Trigonal BaSnP2O8 from first principles

BaSnP2O8 was built from BaZrP2O8 (P-3m1) by replacing Zr by Sn.

How was it computed?
Structure relaxed by PBEsol in the program VASP. Also run on that structure: the hybrid HSE06@PBE (GPAW). Relaxed separately: the machine-learned potential PET-OMat-S.

Computing times, on virtual CPUs of a shared server
Method | k-points | One run
PBEsol (VASP) | 7×7×4 | not given
HSE06@PBE (GPAW) | 4×4×2 | 3.4 min on 4 CPUs
PET-OMat-S | n/a | under 1 s on 1 CPU
One run is the wall time to compute the 12-atom cell from scratch, at fixed geometry with those k-points, plus any analysis of its bands, orbitals and charges, which differs between methods.

A machine-learned potential finds that this structure, once disturbed, distorts and gains at least 30 meV per atom. The formation energy's elemental references include orthorhombic P.

Where are the atoms?
data_BaSnP2O8
_symmetry_space_group_name_H-M 'P-3m1'
_symmetry_Int_Tables_number 164
_cell_length_a 5.201
_cell_length_b 5.201
_cell_length_c 7.558
_cell_angle_alpha 90
_cell_angle_beta 90
_cell_angle_gamma 120
loop_
_atom_site_label
_atom_site_fract_x
_atom_site_fract_y
_atom_site_fract_z
O1 0.3422 0.1711 0.3267
O2 0.6667 0.3333 0.0591
P1 0.6667 0.3333 0.2594
Sn1 0 0 0.5
Ba1 0 0 0

What does the calculation predict?
Property | PBEsol | HSE06@PBE | PET-OMat-S
Band gap (eV) | 3.41 | 5.35 | n/a
Formation energy (eV/atom) | −2.431 | n/a | n/a
Volume per atom (Å³) | 14.75 | n/a | 15.33
Bulk modulus (GPa) | 76 | n/a | 68
Shear modulus (GPa) | 41 | n/a | 35

In PBEsol the gap is indirect; the valence edge is mainly O p; the conduction edge is mainly Sn s and O s.

What has been measured?
A sample of this composition has been made, with a cell that fits C2/m (Zhao et al., 2009).

What is known of its stability?
At 0 K, PET-OMat-S finds it unstable, with imaginary vibration at the zone centre (down to 110i cm⁻¹).